Relaxed structures: LuS

The crystal structure of LuS was changed from rocksalt to NiAs type or zinc blende. The composition was held, and the atoms and the lattice relaxed within each structure's symmetry.

LuS (P63/mmc), relaxed in PBE (VASP):
{"group": "P6_3/mmc", "cell": {"a": 3.666, "c": 6.849}, "sites": [["Lu", "2a", 0, 0, 0], ["S", "2c", "1/3", "2/3", 0.25]]}

LuS (F-43m), relaxed in PBE (VASP):
{"group": "F-43m", "cell": {"a": 5.966}, "sites": [["Lu", "4a", 0, 0, 0], ["S", "4d", 0.25, 0.25, 0.75]]}
